Zn2Ta2CrO8 (C2/c)

The starting structure is Materials Project mp-1046112.

Method
VASP relaxed the atoms and the lattice in PBE+U, with PBE PAW potentials (O, Cr_pv, Zn, Ta_pv), a 520 eV cutoff, Gaussian smearing of 0.05 eV, U = 3.7 eV on Cr d and 4×4×4 k-points along the computed cell's own vectors. r2SCAN was run once at that geometry, with no U, from the same starting spins. Its potential for Cr has the 3p shell in the core. The spins are collinear and spin–orbit coupling is left out, so no moment has an orbital part. An atom's moment is the part within a sphere round it, so the atoms' moments needn't add up to the cell's. In a test, such moments on V to Ni lay typically 0.2 to 0.4 μB from measured ordered moments. In a test, a search of spin orders like the one below ended with antiparallel spins for three in four known antiferromagnets, and with parallel ones for seven in eight ferromagnets.

Computing times, on virtual CPUs of a shared server
Method | k-points | Work | Runs | Total CPU time
PBE+U (VASP) | 4×4×4 | 1 cell of 26 atoms, relaxed | 5 | 5.6 h
r2SCAN (VASP) | 4×4×4 | 1 cell of 26 atoms, fixed geometry | 1 | 3 h
A total includes any relaxation, mostly from another method's geometry, and further runs for band edges, spin states, other properties or references, whose cells and meshes can differ.

The PBE+U formation energy is against the pure elements, each relaxed by the same method but with no U on Cr. It includes the fitted corrections of Wang et al. (2021) that the Materials Project uses: −0.687 eV for each O and −1.999 eV for each Cr. In a test on known compounds, such values lay typically 0.05 eV per atom from measured enthalpies, and over 0.18 in one case of ten. It doesn't show whether the crystal is stable against other compounds.

Results
Net spin moment of the 26-atom cell: PBE+U gives 0.00 μB, r2SCAN gives 0.00 μB
Formation energy: PBE+U gives −2.647 eV/atom
Volume: PBE+U gives 11.97 Å³ per atom

In PBE+U the state given has antiparallel spins that cancel, and a gap at the computed k-points. Its spins started with sizes of 4 μB on Cr. The crystal was first relaxed from a start with parallel spins, and one other pattern of signs was then tried at that geometry. That lay 18 meV per atom of Cr below the first state, so it was relaxed in its turn and is the one given. The first had parallel spins, with a net moment of 8.00 μB for this cell. An order that wasn't tried may lie lower. The relaxation kept the symmetry of the atoms and their starting spins. Any distortions of under 0.02 Å were then averaged out.

Structure
The crystal is monoclinic (C2/c). Its 26-atom cell in POSCAR format:
Zn2Ta2CrO8
1.0
9.8076 -3.0021 0.0141
9.8076 3.0021 0.0141
-0.1353 0 5.2851
O Cr Zn Ta
16 2 4 4
Direct
0.9606 0.1857 0.057
0.8143 0.0394 0.443
0.0394 0.8143 0.943
0.1857 0.9606 0.557
0.6948 0.4238 0.578
0.5762 0.3052 0.922
0.3052 0.5762 0.422
0.4238 0.6948 0.078
0.0759 0.2835 0.4296
0.7165 0.9241 0.0704
0.5457 0.8416 0.3584
0.1584 0.4543 0.1416
0.4543 0.1584 0.6416
0.8416 0.5457 0.8584
0.2835 0.0759 0.9296
0.9241 0.7165 0.5704
0.3523 0.6477 0.75
0.6477 0.3523 0.25
0.1285 0.4333 0.768
0.5667 0.8715 0.732
0.8715 0.5667 0.232
0.4333 0.1285 0.268
0.9623 0.2722 0.7273
0.7278 0.0377 0.7727
0.0377 0.7278 0.2727
0.2722 0.9623 0.2273

Spin moments in μB, in the same order of atoms:
PBE+U: 0.01 0.01 −0.01 −0.01 0.01 0.01 −0.01 −0.01 0.00 0.00 0.00 0.00 0.00 0.00 0.00 0.00 3.71 −3.71 0.00 0.00 0.00 0.00 0.01 0.01 −0.01 −0.01
r2SCAN: 0.01 0.01 −0.01 −0.01 0.01 0.01 −0.01 −0.01 0.00 0.00 0.00 0.00 0.00 0.00 0.00 0.00 3.67 −3.67 0.00 0.00 0.00 0.00 0.01 0.01 −0.01 −0.01